Computed properties of PtCu2Al6 (P-3m1)

This crystal was built from RuCu2Al6 (C2/m; itself made from Al2Cu by substitution) by replacing Ru by Pt.

Method
GPAW relaxed the cell in PBEsol, with GPAW's PBE PAW data sets, plane waves to 650 eV, Gaussian smearing of 0.1 eV. A copy was also relaxed with the machine-learned potential PET-OMat-S.

Computing times, on virtual CPUs of a shared server
Method | k-points | One run
PBEsol (GPAW) | 9×9×3 | 1.9 min on 2 CPUs
r2SCAN (VASP) | 9×9×3 | not given
PET-OMat-S | n/a | under 1 s on 1 CPU
One run is the wall time to compute the 9-atom cell from scratch, at fixed geometry with those k-points, plus any analysis of its bands, orbitals and charges, which differs between methods.

The density of states is a broadened average over interpolated bands, and can be 20% or more from the value at the Fermi level itself.

Structure
The crystal is trigonal (P-3m1). Its primitive cell in fractional coordinates:
a, b, c = 4.086, 4.086, 10.111 Å; α, β, γ = 90°, 90°, 120°
Al 0.6667 0.3333 0.0841
Al 0 0 0.2461
Al 0.3333 0.6667 0.4087
Al 0.6667 0.3333 0.5913
Al 0 0 0.7539
Al 0.3333 0.6667 0.9159
Cu 0.3333 0.6667 0.162
Cu 0.6667 0.3333 0.838
Pt 0 0 0.5

Stability
At 0 K, PET-OMat-S finds no imaginary vibration in a supercell of 36 atoms.

Properties
Property | Method and value
Formation energy (eV/atom) | PBEsol gives −0.409, PET-OMat-S gives −0.421
Volume per atom (Å³) | PBEsol gives 16.24, PET-OMat-S gives 16.57
Bulk modulus (GPa) | PET-OMat-S gives 102
Density of states at E_F (states/eV per atom) | PBEsol gives 0.30

It has no band gap in PBEsol.